Relaxed structures: MoNi

The outermost plane of Ni on both faces of a (101) film of MoNi was replaced by Co, Ag or Pt. The film has 10 atoms in its cell. They relaxed, at the in-plane lattice that an earlier step gave it.

A (101) film of MoNi, about 11 Å thick ({111} on the underlying cubic axes), relaxed in PBEsol (VASP):
10
Lattice="4.5611 0 0 0 2.6093 0 0 0 21.5594" pbc="T T F"
Ni 0.845 1.305 6.547
Mo 3.139 0 6.572
Mo 1.588 0 8.603
Ni 3.84 1.305 8.662
Mo 0.097 0 10.78
Ni 2.377 1.305 10.78
Ni 0.915 1.305 12.897
Mo 3.167 0 12.957
Mo 1.615 0 14.987
Ni 3.91 1.305 15.013

A (101) film of MoNi, about 11 Å thick ({111} on the underlying cubic axes), with Co for the outermost Ni, relaxed in PBEsol (VASP):
10
Lattice="4.5611 0 0 0 2.6093 0 0 0 21.4661" pbc="T T F"
Mo 3.158 0 6.506
Co 0.879 1.305 6.559
Mo 1.596 0 8.552
Ni 3.843 1.305 8.618
Mo 0.097 0 10.733
Ni 2.377 1.305 10.733
Ni 0.912 1.305 12.848
Mo 3.159 0 12.914
Co 3.876 1.305 14.908
Mo 1.597 0 14.961

A (101) film of MoNi, about 11 Å thick ({111} on the underlying cubic axes), with Ag for the outermost Ni, relaxed in PBEsol (VASP):
10
Lattice="4.5611 0 0 0 2.6093 0 0 0 21.4661" pbc="T T F"
Ag 2.093 1.305 5.763
Mo 4.385 0 6.645
Mo 1.624 0 8.489
Ni 3.816 1.305 8.718
Mo 0.097 0 10.733
Ni 2.377 1.305 10.733
Ni 0.939 1.305 12.748
Mo 3.13 0 12.977
Mo 0.37 0 14.821
Ag 2.662 1.305 15.703

A (101) film of MoNi, about 11 Å thick ({111} on the underlying cubic axes), with Pt for the outermost Ni, relaxed in PBEsol (VASP):
10
Lattice="4.5611 0 0 0 2.6093 0 0 0 21.4661" pbc="T T F"
Pt 1.796 1.305 6.075
Mo 4.095 0 6.608
Mo 1.593 0 8.48
Ni 3.804 1.305 8.738
Mo 0.097 0 10.733
Ni 2.377 1.305 10.733
Ni 0.951 1.305 12.728
Mo 3.161 0 12.986
Mo 0.66 0 14.858
Pt 2.959 1.305 15.391
